Relaxed structures: V2Pd8NiRu

A uniaxial stress strained V2Pd8NiRu along [010]. Positive strain is tensile. Indices refer to the conventional cell of the ordered crystal (C2/m). The atoms and the rest of the lattice relaxed, so that the only stress is the imposed one.

V2Pd8NiRu (C2/m), relaxed in r2SCAN:
{"group": "C2/m", "cell": {"a": 8.947, "b": 8.186, "c": 4.671, "beta": 100.67}, "sites": [["Ni", "2c", 0, 0, 0.5], ["Pd", "4g", 0, 0.1623, 0], ["Pd", "4h", 0, 0.3371, 0.5], ["Pd", "8j", 0.2476, 0.1629, 0.7467], ["Ru", "2b", 0, 0.5, 0], ["V", "4i", 0.2487, 0.5, 0.7575]]}

V2Pd8NiRu (C2/m), relaxed in PBEsol:
{"group": "C2/m", "cell": {"a": 8.892, "b": 8.118, "c": 4.648, "beta": 100.48}, "sites": [["Ni", "2c", 0, 0, 0.5], ["Pd", "4g", 0, 0.1627, 0], ["Pd", "4h", 0, 0.3367, 0.5], ["Pd", "8j", 0.248, 0.1632, 0.7472], ["Ru", "2b", 0, 0.5, 0], ["V", "4i", 0.2494, 0.5, 0.7564]]}

V2Pd8NiRu (C2/m), relaxed in HSE06:
{"group": "C2/m", "cell": {"a": 8.923, "b": 8.188, "c": 4.653, "beta": 100.99}, "sites": [["Ni", "2c", 0, 0, 0.5], ["Pd", "4g", 0, 0.1626, 0], ["Pd", "4h", 0, 0.3383, 0.5], ["Pd", "8j", 0.2476, 0.1627, 0.7465], ["Ru", "2b", 0, 0.5, 0], ["V", "4i", 0.2477, 0.5, 0.7592]]}

V2Pd8NiRu (C2/m), +0.8% uniaxial strain along [010], relaxed in r2SCAN:
{"group": "C2/m", "cell": {"a": 8.939, "b": 8.251, "c": 4.655, "beta": 100.98}, "sites": [["Ni", "2c", 0, 0, 0.5], ["Pd", "4g", 0, 0.162, 0], ["Pd", "4h", 0, 0.3377, 0.5], ["Pd", "8j", 0.2474, 0.1623, 0.7463], ["Ru", "2b", 0, 0.5, 0], ["V", "4i", 0.2489, 0.5, 0.7576]]}

V2Pd8NiRu (C2/m), +0.8% uniaxial strain along [010], relaxed in PBEsol:
{"group": "C2/m", "cell": {"a": 8.884, "b": 8.183, "c": 4.632, "beta": 100.77}, "sites": [["Ni", "2c", 0, 0, 0.5], ["Pd", "4g", 0, 0.1624, 0], ["Pd", "4h", 0, 0.3374, 0.5], ["Pd", "8j", 0.2478, 0.1626, 0.7469], ["Ru", "2b", 0, 0.5, 0], ["V", "4i", 0.2497, 0.5, 0.7565]]}

V2Pd8NiRu (C2/m), +0.8% uniaxial strain along [010], relaxed in HSE06:
{"group": "C2/m", "cell": {"a": 8.917, "b": 8.253, "c": 4.636, "beta": 101.34}, "sites": [["Ni", "2c", 0, 0, 0.5], ["Pd", "4g", 0, 0.1622, 0], ["Pd", "4h", 0, 0.3389, 0.5], ["Pd", "8j", 0.2474, 0.162, 0.7461], ["Ru", "2b", 0, 0.5, 0], ["V", "4i", 0.2479, 0.5, 0.7592]]}

V2Pd8NiRu (C2/m), +1.6% uniaxial strain along [010], relaxed in r2SCAN:
{"group": "C2/m", "cell": {"a": 8.932, "b": 8.317, "c": 4.638, "beta": 101.29}, "sites": [["Ni", "2c", 0, 0, 0.5], ["Pd", "4g", 0, 0.1616, 0], ["Pd", "4h", 0, 0.3384, 0.5], ["Pd", "8j", 0.2473, 0.1616, 0.746], ["Ru", "2b", 0, 0.5, 0], ["V", "4i", 0.2491, 0.5, 0.7576]]}

V2Pd8NiRu (C2/m), +1.6% uniaxial strain along [010], relaxed in PBEsol:
{"group": "C2/m", "cell": {"a": 8.876, "b": 8.248, "c": 4.616, "beta": 101.05}, "sites": [["Ni", "2c", 0, 0, 0.5], ["Pd", "4g", 0, 0.1621, 0], ["Pd", "4h", 0, 0.338, 0.5], ["Pd", "8j", 0.2476, 0.162, 0.7466], ["Ru", "2b", 0, 0.5, 0], ["V", "4i", 0.2499, 0.5, 0.7566]]}

V2Pd8NiRu (C2/m), +1.6% uniaxial strain along [010], relaxed in HSE06:
{"group": "C2/m", "cell": {"a": 8.911, "b": 8.319, "c": 4.619, "beta": 101.7}, "sites": [["Ni", "2c", 0, 0, 0.5], ["Pd", "4g", 0, 0.1618, 0], ["Pd", "4h", 0, 0.3395, 0.5], ["Pd", "8j", 0.2471, 0.1613, 0.7457], ["Ru", "2b", 0, 0.5, 0], ["V", "4i", 0.248, 0.5, 0.7591]]}

V2Pd8NiRu (C2/m), +2.4% uniaxial strain along [010], relaxed in r2SCAN:
{"group": "C2/m", "cell": {"a": 8.924, "b": 8.382, "c": 4.622, "beta": 101.59}, "sites": [["Ni", "2c", 0, 0, 0.5], ["Pd", "4g", 0, 0.1613, 0], ["Pd", "4h", 0, 0.339, 0.5], ["Pd", "8j", 0.2471, 0.161, 0.7456], ["Ru", "2b", 0, 0.5, 0], ["V", "4i", 0.2492, 0.5, 0.7577]]}

V2Pd8NiRu (C2/m), +2.4% uniaxial strain along [010], relaxed in PBEsol:
{"group": "C2/m", "cell": {"a": 8.868, "b": 8.313, "c": 4.601, "beta": 101.33}, "sites": [["Ni", "2c", 0, 0, 0.5], ["Pd", "4g", 0, 0.1619, 0], ["Pd", "4h", 0, 0.3387, 0.5], ["Pd", "8j", 0.2474, 0.1615, 0.7462], ["Ru", "2b", 0, 0.5, 0], ["V", "4i", 0.25, 0, 0.2433]]}

V2Pd8NiRu (C2/m), +2.4% uniaxial strain along [010], relaxed in HSE06:
{"group": "C2/m", "cell": {"a": 8.905, "b": 8.384, "c": 4.602, "beta": 102.07}, "sites": [["Ni", "2c", 0, 0, 0.5], ["Pd", "4g", 0, 0.1615, 0], ["Pd", "4h", 0, 0.3401, 0.5], ["Pd", "8j", 0.2469, 0.1606, 0.7453], ["Ru", "2b", 0, 0.5, 0], ["V", "4i", 0.2481, 0.5, 0.7592]]}

V2Pd8NiRu (C2/m), +2.4% uniaxial strain along [010], other dimensions held, relaxed in r2SCAN:
{"group": "C2/m", "cell": {"a": 8.947, "b": 8.382, "c": 4.671, "beta": 100.67}, "sites": [["Ni", "2c", 0, 0, 0.5], ["Pd", "4g", 0, 0.1616, 0], ["Pd", "4h", 0, 0.3387, 0.5], ["Pd", "8j", 0.2474, 0.1615, 0.746], ["Ru", "2b", 0, 0.5, 0], ["V", "4i", 0.2486, 0.5, 0.7582]]}

V2Pd8NiRu (C2/m), +2.4% uniaxial strain along [010], other dimensions held, relaxed in PBEsol:
{"group": "C2/m", "cell": {"a": 8.892, "b": 8.313, "c": 4.648, "beta": 100.48}, "sites": [["Ni", "2c", 0, 0, 0.5], ["Pd", "4g", 0, 0.1621, 0], ["Pd", "4h", 0, 0.3383, 0.5], ["Pd", "8j", 0.2477, 0.1619, 0.7466], ["Ru", "2b", 0, 0.5, 0], ["V", "4i", 0.2496, 0.5, 0.7571]]}

V2Pd8NiRu (C2/m), +2.4% uniaxial strain along [010], other dimensions held, relaxed in HSE06:
{"group": "C2/m", "cell": {"a": 8.923, "b": 8.384, "c": 4.654, "beta": 100.98}, "sites": [["Ni", "2c", 0, 0, 0.5], ["Pd", "4g", 0, 0.1618, 0], ["Pd", "4h", 0, 0.3398, 0.5], ["Pd", "8j", 0.2473, 0.1612, 0.7458], ["Ru", "2b", 0, 0.5, 0], ["V", "4i", 0.2471, 0.5, 0.76]]}
